Relaxed structures: Ga2NP

One point defect at a time was put into Ga2NP: Ga-on-P antisite (site 2 of 2); Ga vacancy (site 1 of 4); P-on-Ga antisite (site 3 of 4). The perfect cell has 32 atoms. Its lattice was held, and the atoms relaxed.

Ga2NP (Cm), relaxed in r2SCAN:
{"group": "Cm", "cell": {"a": 12.95, "b": 3.527, "c": 6.087, "beta": 117.2}, "sites": [["Ga", "2a", 0.0032, 0, 0.6896], ["Ga", "2a", 0.2308, 0.5, 0.0317], ["Ga", "2a", 0.2675, 0, 0.6352], ["Ga", "2a", 0.499, 0, 0.1381], ["N", "2a", 0.179, 0, 0.8448], ["N", "2a", 0.4461, 0, 0.7815], ["P", "2a", 0.1957, 0.5, 0.3723], ["P", "2a", 0.4288, 0.5, 0.2568]]}

A neutral Ga-on-P antisite (site 2 of 2) in Ga2NP (Cm), 32-atom cell, relaxed in r2SCAN:
32
Lattice="2.8188 -3.5275 -5.3946 2.8188 3.5275 -5.3946 10.1312 3.5275 5.483" pbc="T T T"
P 7.471 0 -7.292
Ga 4.811 0 -6.981
P 10.871 1.697 -6.703
Ga 3.329 -1.731 -6.203
Ga 3.329 1.731 -6.203
Ga 6.287 0 -5.137
N 12.983 3.527 -4.605
N 6.538 -1.837 -4.39
N 6.538 1.837 -4.39
N 2.934 -1.721 -4.315
N 2.934 1.721 -4.315
N 9.404 3.527 -4.156
N 9.342 0 -4.107
Ga 14.833 3.527 -3.826
Ga 8.402 1.807 -3.613
Ga 4.727 -1.771 -3.371
Ga 4.727 1.771 -3.371
Ga 11.316 3.527 -3.412
P 11.519 1.782 -1.95
P 11.519 5.273 -1.95
P 4.996 0 -1.942
P 1.721 0 -1.446
P 8.052 1.831 -1.308
Ga 6.904 0 -0.696
Ga 6.681 3.527 -0.654
Ga 10.04 1.8 -0.158
Ga 10.04 5.255 -0.158
Ga 3.585 0 -0.089
N 10.206 3.527 0.885
Ga 12.07 3.527 1.67
Ga 5.583 1.72 1.782
Ga 8.483 3.527 2.023

A neutral Ga-on-P antisite (site 2 of 2) in Ga2NP (Cm), 32-atom cell, relaxed in PBEsol:
32
Lattice="2.8064 -3.5183 -5.3967 2.8064 3.5183 -5.3967 10.1023 3.5183 5.4935" pbc="T T T"
P 7.397 0 -7.287
Ga 4.838 0 -7.002
P 10.825 1.676 -6.696
Ga 3.327 -1.71 -6.217
Ga 3.327 1.71 -6.217
Ga 6.245 0 -5.094
N 12.939 3.518 -4.604
N 6.517 -1.844 -4.378
N 6.517 1.844 -4.378
N 2.921 -1.718 -4.326
N 2.921 1.718 -4.326
N 9.372 3.518 -4.155
N 9.304 0 -4.089
Ga 14.792 3.518 -3.845
Ga 8.378 1.807 -3.601
Ga 4.705 -1.773 -3.377
Ga 4.705 1.773 -3.377
Ga 11.276 3.518 -3.416
P 4.98 0 -1.949
P 11.482 1.78 -1.945
P 11.482 5.257 -1.945
P 1.725 0 -1.452
P 8.019 1.842 -1.299
Ga 6.886 0 -0.694
Ga 6.62 3.518 -0.638
Ga 3.58 0 -0.083
Ga 10.007 1.8 -0.149
Ga 10.007 5.237 -0.149
N 10.177 3.518 0.897
Ga 12.037 3.518 1.677
Ga 5.572 1.711 1.796
Ga 8.456 3.518 2.026

A neutral Ga vacancy (site 1 of 4) in Ga2NP (Cm), 32-atom cell, relaxed in r2SCAN:
31
Lattice="2.8188 -3.5275 -5.3946 2.8188 3.5275 -5.3946 10.1312 3.5275 5.483" pbc="T T T"
P 7.789 0.586 -7.466
P 11.033 1.764 -6.91
P 4.458 -0.063 -6.626
Ga 3.234 1.764 -6.038
Ga 3.118 -1.764 -5.909
Ga 6.511 -0.002 -5.55
N 6.545 1.764 -4.446
N 12.927 3.418 -4.445
N 9.463 0.076 -4.227
N 9.463 3.452 -4.227
N 2.871 1.764 -4.1
Ga 8.429 1.764 -3.623
Ga 14.709 3.49 -3.511
Ga 4.815 1.764 -3.448
Ga 11.259 3.473 -3.399
P 4.971 -0.586 -2.072
P 11.446 1.764 -1.876
P 11.527 5.291 -1.918
P 8.12 1.764 -1.283
P 1.639 0.063 -1.231
Ga 6.866 -0.079 -0.793
Ga 6.866 3.606 -0.793
Ga 3.692 0.002 -0.155
Ga 10.013 5.291 -0.135
Ga 10.247 1.764 0.117
N 4.243 1.764 0.412
N 10.108 3.637 0.95
N 12.246 1.764 1.185
Ga 5.743 1.764 1.546
Ga 11.89 3.565 1.883
Ga 8.44 3.582 1.996

A neutral Ga vacancy (site 1 of 4) in Ga2NP (Cm), 32-atom cell, relaxed in PBEsol:
31
Lattice="2.8064 -3.5183 -5.3967 2.8064 3.5183 -5.3967 10.1023 3.5183 5.4935" pbc="T T T"
P 7.748 0.58 -7.481
P 10.992 1.759 -6.916
P 4.444 -0.064 -6.63
Ga 3.218 1.759 -6.034
Ga 3.102 -1.759 -5.912
Ga 6.489 0.005 -5.542
N 6.529 1.759 -4.444
N 12.886 3.405 -4.437
N 9.427 0.075 -4.233
N 9.427 3.444 -4.233
N 2.856 1.759 -4.097
Ga 8.405 1.759 -3.622
Ga 14.667 3.47 -3.5
Ga 4.804 1.759 -3.418
Ga 11.218 3.463 -3.399
P 4.942 -0.58 -2.084
P 11.398 1.759 -1.869
P 11.487 5.277 -1.917
P 8.116 1.759 -1.276
P 1.638 0.064 -1.233
Ga 6.834 -0.072 -0.799
Ga 6.834 3.59 -0.799
Ga 3.682 -0.005 -0.145
Ga 9.979 5.277 -0.129
Ga 10.225 1.759 0.143
N 4.223 1.759 0.424
N 10.08 3.632 0.96
N 12.197 1.759 1.193
Ga 5.734 1.759 1.549
Ga 11.86 3.566 1.896
Ga 8.411 3.573 1.998

A neutral P-on-Ga antisite (site 3 of 4) in Ga2NP (Cm), 32-atom cell, relaxed in r2SCAN:
32
Lattice="2.8188 -3.5275 -5.3946 2.8188 3.5275 -5.3946 10.1312 3.5275 5.483" pbc="T T T"
P 7.747 0 -7.286
P 10.94 1.784 -6.81
P 4.586 0 -6.692
Ga 3.252 -1.767 -6.106
Ga 3.252 1.767 -6.106
P 6.424 0 -5.474
Ga 6.237 3.527 -5.312
N 6.533 -1.421 -4.576
N 6.533 1.421 -4.576
N 13.019 3.527 -4.508
N 2.868 -1.761 -4.193
N 9.487 0 -4.199
N 2.868 1.761 -4.193
N 9.39 3.527 -4.216
Ga 8.452 1.712 -3.742
Ga 14.85 3.527 -3.646
Ga 11.275 3.527 -3.41
Ga 4.714 -1.736 -3.35
Ga 4.714 1.736 -3.35
P 11.518 1.793 -1.944
P 11.518 5.262 -1.944
P 4.844 0 -1.839
P 1.644 0 -1.393
P 8.122 1.743 -1.415
Ga 6.841 0 -0.761
Ga 6.928 3.527 -0.739
Ga 10.05 1.759 -0.149
Ga 10.05 5.296 -0.149
N 10.183 3.527 0.86
Ga 5.633 1.816 1.653
Ga 11.985 3.527 1.749
Ga 8.532 3.527 2.037

A neutral P-on-Ga antisite (site 3 of 4) in Ga2NP (Cm), 32-atom cell, relaxed in PBEsol:
32
Lattice="2.8064 -3.5183 -5.3967 2.8064 3.5183 -5.3967 10.1023 3.5183 5.4935" pbc="T T T"
P 7.72 0 -7.298
P 10.91 1.779 -6.81
P 4.574 0 -6.7
Ga 3.234 -1.76 -6.105
Ga 3.234 1.76 -6.105
P 6.403 0 -5.479
Ga 6.227 3.518 -5.307
N 6.502 -1.436 -4.57
N 6.502 1.436 -4.57
N 12.975 3.518 -4.5
N 2.851 -1.754 -4.191
N 9.449 0 -4.197
N 2.851 1.754 -4.191
N 9.351 3.518 -4.217
Ga 8.424 1.712 -3.739
Ga 14.801 3.518 -3.637
Ga 4.696 -1.724 -3.357
Ga 4.696 1.724 -3.357
Ga 11.231 3.518 -3.415
P 11.477 1.791 -1.941
P 11.477 5.246 -1.941
P 4.82 0 -1.837
P 1.648 0 -1.384
P 8.103 1.739 -1.413
Ga 6.818 0 -0.761
Ga 6.904 3.518 -0.735
Ga 10.022 1.755 -0.134
Ga 10.022 5.282 -0.134
N 10.152 3.518 0.873
Ga 5.617 1.807 1.657
Ga 11.95 3.518 1.765
Ga 8.502 3.518 2.041
